Relaxed structures: TaW3GeSi7

The amount of Ti in TaW3GeSi7 was varied, by putting it in place of one W atom (site 1 of 3) in cells of 36 and 24 atoms. In each cell the atoms and the lattice relaxed.

Ti substituting for W (site 1 of 3) in TaW3GeSi7 (Cm), 11.1% Ti, relaxed in r2SCAN:
36
Lattice="4.292 -4.8608 -0.016 -4.292 -4.8608 0.016 3.6457 0 -12.0183" pbc="T T T"
W 3.653 -6.478 -11.974
Ti -0.641 -4.861 -11.97
W 3.653 -3.244 -11.974
Si 1.183 -6.479 -10.997
Si 5.503 -4.861 -11.012
Si 1.183 -3.243 -10.997
Si 3.046 -8.096 -10.021
Si 3.056 -4.861 -10.008
Si 3.046 -1.626 -10.021
W 4.878 -6.481 -9.029
W 0.583 -4.861 -9.025
W 4.878 -3.241 -9.029
Si 2.415 -6.488 -8.033
Si 6.705 -4.861 -8.042
Si 2.415 -3.234 -8.033
Si -0.013 -6.484 -7.068
Si 4.278 -4.861 -7.081
Si -0.013 -3.237 -7.068
W 1.804 -8.101 -6.076
W 1.805 -4.861 -6.079
W 1.804 -1.621 -6.076
Ge 3.654 -6.484 -5.046
Ge -0.637 -4.861 -5.039
Ge 3.654 -3.238 -5.046
Si 1.228 -6.49 -4
Si -3.063 -4.861 -4.004
Si 1.228 -3.231 -4
Ta -1.239 -6.476 -2.968
Ta 3.063 -4.861 -2.963
Ta -1.239 -3.246 -2.968
Si 0.605 -4.861 -1.953
Si 0.616 -8.09 -1.937
Si 0.616 -1.632 -1.937
Si 2.471 -6.486 -0.962
Si 2.471 -3.236 -0.962
Si -1.855 -4.861 -0.941

Ti substituting for W (site 1 of 3) in TaW3GeSi7 (Cm), 11.1% Ti, relaxed in PBE:
36
Lattice="4.3251 -4.8878 -0.0199 -4.3251 -4.8878 0.0199 3.6845 0 -12.0939" pbc="T T T"
W 3.693 -6.514 -12.049
Ti -0.634 -4.888 -12.039
W 3.693 -3.262 -12.049
Si 1.203 -6.514 -11.066
Si 5.559 -4.888 -11.085
Si 1.203 -3.261 -11.066
Si 3.078 -8.142 -10.086
Si 3.087 -4.888 -10.072
Si 3.078 -1.634 -10.086
W 4.924 -6.517 -9.088
W 0.596 -4.888 -9.08
W 4.924 -3.259 -9.088
Si 2.443 -6.524 -8.086
Si 6.766 -4.888 -8.098
Si 2.443 -3.252 -8.086
Si -0.009 -6.52 -7.111
Si 4.316 -4.888 -7.128
Si -0.009 -3.255 -7.111
W 1.822 -8.146 -6.116
W 1.822 -4.888 -6.121
W 1.822 -1.629 -6.116
Ge 3.688 -6.519 -5.078
Ge -0.636 -4.888 -5.066
Ge 3.688 -3.256 -5.078
Si 1.241 -6.526 -4.024
Si -3.083 -4.888 -4.022
Si 1.241 -3.25 -4.024
Ta -1.246 -6.512 -2.982
Ta 3.088 -4.888 -2.982
Ta -1.246 -3.263 -2.982
Si 0.613 -4.888 -1.965
Si 0.623 -8.137 -1.949
Si 0.623 -1.638 -1.949
Si 2.49 -6.52 -0.97
Si 2.49 -3.255 -0.97
Si -1.87 -4.888 -0.945

Ti substituting for W (site 1 of 3) in TaW3GeSi7 (Cm), 16.7% Ti, relaxed in r2SCAN:
24
Lattice="-4.2988 1.6219 0.0203 0.0005 6.489 -0.0015 -0.6343 -1.6195 -11.9882" pbc="T T T"
W -4.925 3.249 -11.926
Ti -4.926 6.491 -11.937
Si -3.1 1.621 -10.964
Si -3.082 4.866 -10.968
Si -1.233 0.001 -9.989
Si -1.236 3.243 -9.995
W -3.707 0.002 -8.991
W -3.7 3.243 -8.978
Si -1.87 1.625 -8.012
Si -1.874 4.867 -8.002
Si -4.305 1.624 -7.039
Si -4.305 4.866 -7.038
W -2.485 0.002 -6.051
W -2.484 3.245 -6.05
Ge -0.63 1.624 -5.028
Ge -0.633 4.871 -5.028
Si -3.061 1.623 -3.99
Si -3.067 4.869 -3.972
Ta -1.239 3.245 -2.969
Ta -1.228 6.493 -2.947
Si -3.678 3.251 -1.915
Si -3.685 6.487 -1.925
Si -1.849 1.63 -0.938
Si -1.825 4.863 -0.946

Ti substituting for W (site 1 of 3) in TaW3GeSi7 (Cm), 16.7% Ti, relaxed in PBE:
24
Lattice="-4.332 1.6309 0.0244 0.0006 6.5253 -0.0013 -0.6282 -1.6289 -12.058" pbc="T T T"
W -4.952 3.267 -11.991
Ti -4.952 6.527 -12.001
Si -3.113 1.629 -11.028
Si -3.094 4.895 -11.032
Si -1.237 3.263 -10.055
Si -1.234 0 -10.048
W -3.727 0.002 -9.041
W -3.72 3.261 -9.028
Si -1.875 1.634 -8.06
Si -1.879 4.894 -8.049
Si -4.333 1.632 -7.077
Si -4.333 4.893 -7.076
W -2.501 0.001 -6.087
W -2.499 3.263 -6.085
Ge -0.629 1.632 -5.055
Ge -0.632 4.898 -5.055
Si -3.081 1.632 -4.008
Si -3.087 4.896 -3.99
Ta -1.247 3.263 -2.982
Ta -1.236 6.529 -2.96
Si -3.704 3.268 -1.921
Si -3.711 6.524 -1.932
Si -1.863 1.637 -0.94
Si -1.839 4.892 -0.949
